Relaxed structures: Hf4CuZn3

Films of Hf4CuZn3 with (110) faces were cut to different thicknesses. Each has the bulk's composition, and bare surfaces. The in-plane lattice was held at the bulk's, and all atoms relaxed.

Hf4CuZn3 (P4/mmm), relaxed in PBEsol:
{"group": "P4/mmm", "cell": {"a": 3.225, "c": 13.113}, "sites": [["Cu", "1c", 0.5, 0.5, 0], ["Hf", "2g", 0, 0, 0.1209], ["Hf", "2g", 0, 0, 0.3737], ["Zn", "1d", 0.5, 0.5, 0.5], ["Zn", "2h", 0.5, 0.5, 0.247]]}

Hf4CuZn3 (P4/mmm), relaxed in r2SCAN+D3(BJ):
{"group": "P4/mmm", "cell": {"a": 3.238, "c": 13.072}, "sites": [["Cu", "1c", 0.5, 0.5, 0], ["Hf", "2g", 0, 0, 0.1211], ["Hf", "2g", 0, 0, 0.3738], ["Zn", "1d", 0.5, 0.5, 0.5], ["Zn", "2h", 0.5, 0.5, 0.247]]}

The (110) surface of Hf4CuZn3 (P4/mmm), 4.6 Å film, relaxed in r2SCAN:
16
Lattice="13.1436 0 0 0 4.6042 0 0 0 15.2808" pbc="T T F"
Hf 4.992 2.302 6.387
Hf 8.152 2.302 6.387
Zn 3.413 0 6.469
Zn 6.572 0 6.535
Zn 9.73 0 6.469
Hf 1.765 2.302 6.554
Hf 11.378 2.302 6.554
Cu 0 0 6.858
Cu 0 2.302 8.423
Hf 1.765 0 8.727
Hf 11.378 0 8.727
Zn 6.572 2.302 8.745
Zn 3.413 2.302 8.812
Zn 9.73 2.302 8.812
Hf 4.992 0 8.894
Hf 8.152 0 8.894

The (110) surface of Hf4CuZn3 (P4/mmm), 4.6 Å film, relaxed in PBEsol:
16
Lattice="13.1135 0 0 0 4.5614 0 0 0 15.2808" pbc="T T F"
Hf 4.995 2.281 6.41
Hf 8.118 2.281 6.41
Zn 3.403 0 6.493
Zn 6.557 0 6.511
Zn 9.711 0 6.493
Hf 1.743 2.281 6.565
Hf 11.371 2.281 6.565
Cu 0 0 6.837
Cu 0 2.281 8.444
Hf 1.743 0 8.716
Hf 11.371 0 8.716
Zn 3.403 2.281 8.788
Zn 6.557 2.281 8.77
Zn 9.711 2.281 8.788
Hf 4.995 0 8.871
Hf 8.118 0 8.871

The (110) surface of Hf4CuZn3 (P4/mmm), 4.6 Å film, relaxed in r2SCAN+D3(BJ):
16
Lattice="13.0726 0 0 0 4.5795 0 0 0 15.2808" pbc="T T F"
Hf 4.957 2.29 6.375
Hf 8.115 2.29 6.375
Zn 3.39 0 6.474
Zn 9.683 0 6.474
Hf 1.749 2.29 6.542
Hf 11.323 2.29 6.542
Zn 6.536 0 6.555
Cu 0 0 6.855
Cu 0 2.29 8.426
Hf 1.749 0 8.739
Hf 11.323 0 8.739
Zn 6.536 2.29 8.726
Zn 3.39 2.29 8.807
Zn 9.683 2.29 8.807
Hf 4.957 0 8.905
Hf 8.115 0 8.905

The (110) surface of Hf4CuZn3 (P4/mmm), 6.8 Å film, relaxed in r2SCAN:
24
Lattice="13.1436 0 0 0 4.6042 0 0 0 17.5616" pbc="T T F"
Zn 3.237 0 6.393
Zn 6.572 0 6.421
Zn 9.906 0 6.393
Hf 1.558 2.302 6.454
Hf 11.586 2.302 6.454
Hf 4.867 2.302 6.563
Hf 8.276 2.302 6.563
Cu 0 0 6.678
Hf 1.617 0 8.781
Hf 4.911 0 8.781
Hf 8.232 0 8.781
Hf 11.526 0 8.781
Cu 0 2.302 8.781
Zn 3.18 2.302 8.781
Zn 6.572 2.302 8.781
Zn 9.964 2.302 8.781
Cu 0 0 10.884
Hf 4.867 2.302 10.999
Hf 8.276 2.302 10.999
Zn 6.572 0 11.141
Hf 1.558 2.302 11.108
Hf 11.586 2.302 11.108
Zn 3.237 0 11.169
Zn 9.906 0 11.169

The (110) surface of Hf4CuZn3 (P4/mmm), 6.8 Å film, relaxed in PBEsol:
24
Lattice="13.1135 0 0 0 4.5614 0 0 0 17.5616" pbc="T T F"
Zn 3.199 0 6.396
Zn 9.914 0 6.396
Zn 6.557 0 6.462
Hf 1.528 2.281 6.466
Hf 11.586 2.281 6.466
Hf 4.817 2.281 6.647
Hf 8.297 2.281 6.647
Cu 0 0 6.67
Hf 1.601 0 8.781
Hf 4.88 0 8.781
Hf 8.234 0 8.781
Hf 11.513 0 8.781
Cu 0 2.281 8.781
Zn 3.113 2.281 8.781
Zn 6.557 2.281 8.781
Zn 10.001 2.281 8.781
Cu 0 0 10.891
Hf 4.817 2.281 10.915
Hf 8.297 2.281 10.915
Zn 6.557 0 11.099
Hf 1.528 2.281 11.096
Hf 11.586 2.281 11.096
Zn 3.199 0 11.165
Zn 9.914 0 11.165

The (110) surface of Hf4CuZn3 (P4/mmm), 6.8 Å film, relaxed in r2SCAN+D3(BJ):
24
Lattice="13.0726 0 0 0 4.5795 0 0 0 17.5616" pbc="T T F"
Zn 3.225 0 6.397
Zn 6.536 0 6.417
Zn 9.848 0 6.397
Hf 1.555 2.29 6.449
Hf 11.518 2.29 6.449
Hf 4.849 2.29 6.543
Hf 8.224 2.29 6.543
Cu 0 0 6.678
Hf 1.612 0 8.781
Hf 4.888 0 8.781
Hf 8.184 0 8.781
Hf 11.46 0 8.781
Cu 0 2.29 8.781
Zn 3.176 2.29 8.781
Zn 6.536 2.29 8.781
Zn 9.896 2.29 8.781
Cu 0 0 10.883
Hf 4.849 2.29 11.018
Hf 8.224 2.29 11.018
Zn 6.536 0 11.144
Hf 1.555 2.29 11.113
Hf 11.518 2.29 11.113
Zn 3.225 0 11.165
Zn 9.848 0 11.165

The (110) surface of Hf4CuZn3 (P4/mmm), 9.1 Å film, relaxed in r2SCAN:
32
Lattice="13.1436 0 0 0 4.6042 0 0 0 19.8423" pbc="T T F"
Zn 3.274 0 6.41
Zn 6.572 0 6.412
Zn 9.869 0 6.41
Hf 4.916 2.302 6.444
Hf 8.227 2.302 6.444
Hf 1.614 2.302 6.506
Hf 11.529 2.302 6.506
Cu 0 0 6.711
Cu 0 2.302 8.699
Hf 1.616 0 8.795
Hf 4.929 0 8.756
Hf 8.215 0 8.756
Hf 11.527 0 8.795
Zn 3.28 2.302 8.765
Zn 6.572 2.302 8.756
Zn 9.864 2.302 8.765
Hf 1.616 2.302 11.047
Hf 11.527 2.302 11.047
Cu 0 0 11.143
Zn 3.28 0 11.078
Zn 6.572 0 11.087
Zn 9.864 0 11.078
Hf 4.929 2.302 11.086
Hf 8.215 2.302 11.086
Cu 0 2.302 13.131
Hf 1.614 0 13.336
Hf 11.529 0 13.336
Hf 4.916 0 13.399
Hf 8.227 0 13.399
Zn 3.274 2.302 13.433
Zn 6.572 2.302 13.431
Zn 9.869 2.302 13.433

The (110) surface of Hf4CuZn3 (P4/mmm), 9.1 Å film, relaxed in PBEsol:
32
Lattice="13.1135 0 0 0 4.5614 0 0 0 19.8423" pbc="T T F"
Zn 3.285 0 6.419
Zn 6.557 0 6.378
Zn 9.828 0 6.419
Hf 4.935 2.281 6.484
Hf 8.179 2.281 6.484
Hf 1.625 2.281 6.602
Hf 11.488 2.281 6.602
Cu 0 0 6.738
Hf 4.93 0 8.748
Hf 8.184 0 8.748
Cu 0 2.281 8.741
Hf 1.629 0 8.809
Hf 11.484 0 8.809
Zn 3.304 2.281 8.793
Zn 6.557 2.281 8.791
Zn 9.809 2.281 8.793
Zn 3.304 0 11.049
Zn 9.809 0 11.049
Hf 1.629 2.281 11.033
Hf 11.484 2.281 11.033
Cu 0 0 11.101
Zn 6.557 0 11.051
Hf 4.93 2.281 11.095
Hf 8.184 2.281 11.095
Cu 0 2.281 13.105
Hf 1.625 0 13.24
Hf 11.488 0 13.24
Hf 4.935 0 13.358
Hf 8.179 0 13.358
Zn 3.285 2.281 13.423
Zn 9.828 2.281 13.423
Zn 6.557 2.281 13.465

The (110) surface of Hf4CuZn3 (P4/mmm), 9.1 Å film, relaxed in r2SCAN+D3(BJ):
32
Lattice="13.0726 0 0 0 4.5795 0 0 0 19.8423" pbc="T T F"
Zn 3.248 0 6.42
Zn 6.536 0 6.434
Zn 9.825 0 6.42
Hf 4.881 2.29 6.449
Hf 8.192 2.29 6.449
Hf 1.594 2.29 6.473
Hf 11.479 2.29 6.473
Cu 0 0 6.704
Cu 0 2.29 8.692
Hf 1.6 0 8.795
Hf 4.895 0 8.767
Hf 8.178 0 8.767
Hf 11.473 0 8.795
Zn 3.244 2.29 8.757
Zn 6.536 2.29 8.752
Zn 9.828 2.29 8.757
Hf 1.6 2.29 11.047
Hf 11.473 2.29 11.047
Cu 0 0 11.15
Zn 3.244 0 11.085
Zn 6.536 0 11.09
Zn 9.828 0 11.085
Hf 4.895 2.29 11.075
Hf 8.178 2.29 11.075
Cu 0 2.29 13.138
Hf 1.594 0 13.369
Hf 4.881 0 13.394
Hf 8.192 0 13.394
Hf 11.479 0 13.369
Zn 3.248 2.29 13.422
Zn 6.536 2.29 13.408
Zn 9.825 2.29 13.422

The (110) surface of Hf4CuZn3 (P4/mmm), 11.4 Å film, relaxed in r2SCAN:
40
Lattice="13.1436 0 0 0 4.6042 0 0 0 22.1231" pbc="T T F"
Zn 3.247 0 6.385
Zn 6.572 0 6.405
Zn 9.897 0 6.385
Hf 1.582 2.302 6.478
Hf 4.888 2.302 6.476
Hf 8.256 2.302 6.476
Hf 11.562 2.302 6.478
Cu 0 0 6.674
Hf 4.918 0 8.738
Hf 8.226 0 8.738
Cu 0 2.302 8.724
Hf 1.607 0 8.781
Hf 11.536 0 8.781
Zn 3.243 2.302 8.769
Zn 6.572 2.302 8.755
Zn 9.9 2.302 8.769
Cu 0 0 11.062
Zn 3.273 0 11.062
Zn 6.572 0 11.062
Zn 9.871 0 11.062
Hf 1.591 2.302 11.062
Hf 4.916 2.302 11.062
Hf 8.227 2.302 11.062
Hf 11.552 2.302 11.062
Hf 1.607 0 13.342
Hf 11.536 0 13.342
Hf 4.918 0 13.385
Hf 8.226 0 13.385
Cu 0 2.302 13.399
Zn 3.243 2.302 13.354
Zn 6.572 2.302 13.368
Zn 9.9 2.302 13.354
Cu 0 0 15.449
Hf 1.582 2.302 15.645
Hf 4.888 2.302 15.647
Hf 8.256 2.302 15.647
Hf 11.562 2.302 15.645
Zn 3.247 0 15.738
Zn 6.572 0 15.718
Zn 9.897 0 15.738

The (110) surface of Hf4CuZn3 (P4/mmm), 11.4 Å film, relaxed in PBEsol:
40
Lattice="13.1135 0 0 0 4.5614 0 0 0 22.1231" pbc="T T F"
Zn 3.234 0 6.395
Zn 6.557 0 6.44
Zn 9.88 0 6.395
Hf 1.576 2.281 6.536
Hf 4.867 2.281 6.538
Hf 8.246 2.281 6.538
Hf 11.538 2.281 6.536
Cu 0 0 6.695
Hf 1.606 0 8.8
Hf 4.902 0 8.757
Hf 8.211 0 8.757
Hf 11.508 0 8.8
Cu 0 2.281 8.761
Zn 3.234 2.281 8.799
Zn 6.557 2.281 8.783
Zn 9.879 2.281 8.799
Cu 0 0 11.062
Zn 3.264 0 11.062
Zn 6.557 0 11.062
Zn 9.85 0 11.062
Hf 1.586 2.281 11.062
Hf 4.903 2.281 11.062
Hf 8.21 2.281 11.062
Hf 11.528 2.281 11.062
Hf 1.606 0 13.324
Hf 11.508 0 13.324
Zn 3.234 2.281 13.324
Zn 6.557 2.281 13.341
Zn 9.879 2.281 13.324
Hf 4.902 0 13.366
Hf 8.211 0 13.366
Cu 0 2.281 13.363
Cu 0 0 15.428
Hf 1.576 2.281 15.587
Hf 4.867 2.281 15.585
Hf 8.246 2.281 15.585
Hf 11.538 2.281 15.587
Zn 3.234 0 15.728
Zn 6.557 0 15.683
Zn 9.88 0 15.728

The (110) surface of Hf4CuZn3 (P4/mmm), 11.4 Å film, relaxed in r2SCAN+D3(BJ):
40
Lattice="13.0726 0 0 0 4.5795 0 0 0 22.1231" pbc="T T F"
Zn 3.228 0 6.397
Zn 6.536 0 6.421
Zn 9.845 0 6.397
Hf 1.572 2.29 6.477
Hf 4.861 2.29 6.477
Hf 8.211 2.29 6.477
Hf 11.5 2.29 6.477
Cu 0 0 6.681
Hf 4.891 0 8.747
Hf 8.182 0 8.747
Cu 0 2.29 8.735
Hf 1.599 0 8.789
Hf 11.474 0 8.789
Zn 3.226 2.29 8.772
Zn 6.536 2.29 8.76
Zn 9.847 2.29 8.772
Cu 0 0 11.062
Zn 3.255 0 11.062
Zn 6.536 0 11.062
Zn 9.817 0 11.062
Hf 1.584 2.29 11.062
Hf 4.89 2.29 11.062
Hf 8.183 2.29 11.062
Hf 11.488 2.29 11.062
Hf 1.599 0 13.334
Hf 11.474 0 13.334
Hf 4.891 0 13.376
Hf 8.182 0 13.376
Cu 0 2.29 13.388
Zn 3.226 2.29 13.351
Zn 6.536 2.29 13.363
Zn 9.847 2.29 13.351
Cu 0 0 15.442
Hf 1.572 2.29 15.647
Hf 4.861 2.29 15.646
Hf 8.211 2.29 15.646
Hf 11.5 2.29 15.647
Zn 3.228 0 15.726
Zn 6.536 0 15.702
Zn 9.845 0 15.726
